Relaxed structures: NbWAl6

One point defect at a time was put into NbWAl6: Al vacancy (next to 8 Al and 4 W); Nb vacancy. The perfect cell has 32 atoms. Its lattice was held, and the atoms relaxed.

A neutral Al vacancy (next to 8 Al and 4 W) in NbWAl6 (P4/mmm), 32-atom cell, relaxed in PBEsol (VASP):
{"group": "I4/mmm", "cell": {"a": 7.629, "c": 16.779}, "sites": [["Al", "2b", 0, 0, 0.5], ["Al", "4c", 0, 0.5, 0], ["Al", "8f", 0.25, 0.25, 0.25], ["Al", "16n", 0, 0.2456, 0.1192], ["Al", "16n", 0, 0.2511, 0.3758], ["Nb", "4d", 0, 0.5, 0.25], ["Nb", "4e", 0, 0, 0.248], ["W", "8h", 0.2443, 0.2443, 0.5]]}

A neutral Nb vacancy in NbWAl6 (P4/mmm), 32-atom cell, relaxed in PBEsol (VASP):
{"group": "I4/mmm", "cell": {"a": 7.629, "c": 16.779}, "sites": [["Al", "4d", 0, 0.5, 0.25], ["Al", "4e", 0, 0, 0.253], ["Al", "8h", 0.2372, 0.2372, 0.5], ["Al", "16n", 0, 0.2484, 0.1255], ["Al", "16n", 0, 0.2505, 0.3732], ["Nb", "2a", 0, 0, 0], ["Nb", "4c", 0, 0.5, 0], ["W", "8f", 0.25, 0.25, 0.25]]}
